Relaxed structures: Y2Sc2AlN5

In Y2Sc2AlN5, one Y atom in 6 (site 1 of 2) was replaced by Ba or Hf. All runs used one cell of 30 atoms, in which the atoms and the lattice relaxed.

Ba substituting for Y (site 1 of 2) in Y2Sc2AlN5 (R3m), 1 in 6, relaxed in PBEsol (Quantum ESPRESSO):
30
Lattice="-0.0395 5.7813 0.0806 4.9593 2.8564 0.0469 -1.671 -1.1412 -13.463" pbc="T T T"
Sc -0.049 1.849 -13.405
Sc -1.599 4.684 -13.276
N -0.053 -0.161 -12.165
N 1.581 2.68 -12.127
N 3.188 5.587 -12.112
Sc 3.221 3.669 -10.86
Sc 1.552 6.527 -10.858
Sc -0.038 3.661 -10.833
N -0.096 1.728 -9.637
N 1.553 4.584 -9.611
N 3.204 7.472 -9.534
Y 1.596 2.621 -8.18
Y -0.132 5.558 -8.139
Y 3.226 5.558 -8.146
N -0.029 3.552 -6.797
N 3.226 3.67 -6.792
N 1.464 6.459 -6.714
Y 1.579 4.521 -5.52
Y -0.088 1.672 -5.36
Ba 3.304 7.319 -4.514
N 0.861 3.184 -3.752
N 3.068 4.601 -3.723
N 0.575 0.369 -3.51
Al 1.426 4.7 -2.736
Al 1.222 1.868 -2.452
Al 3.907 3.628 -2.368
N 2.926 2.158 -1.618
N -0.108 1.826 -1.125
N 1.592 4.858 -0.926
Sc 3.273 5.765 -0.064

Hf substituting for Y (site 1 of 2) in Y2Sc2AlN5 (R3m), 1 in 6, relaxed in PBEsol (Quantum ESPRESSO):
30
Lattice="-0.0005 5.5665 0.0003 4.82 2.7828 0.0006 -1.6078 -0.9283 -13.0239" pbc="T T T"
N -0.004 -0.002 -11.87
N 1.607 2.782 -11.869
N 3.213 5.567 -11.869
Sc 1.607 0.928 -10.573
Sc -0.003 3.712 -10.57
Sc 3.212 3.708 -10.57
N -0.001 1.856 -9.3
N 3.212 1.855 -9.291
N 1.606 4.637 -9.3
Y 0.007 0.004 -7.872
Y 1.598 2.787 -7.871
Y 3.212 5.557 -7.871
N 1.676 0.968 -6.359
N 3.212 3.631 -6.358
N -0.07 3.75 -6.358
Hf 3.214 1.855 -5.096
Y 0 1.855 -4.967
Y 1.606 4.639 -4.967
N -0.099 -0.057 -3.645
N 1.704 2.727 -3.646
N 3.213 5.678 -3.646
Al 1.673 0.966 -2.477
Al 3.213 3.633 -2.477
Al -0.068 3.749 -2.477
N 0 1.856 -1.432
N 3.213 1.855 -1.374
N 1.607 4.638 -1.431
Sc 0.009 0.005 -0.094
Sc 1.597 2.788 -0.092
Sc 3.213 5.556 -0.092
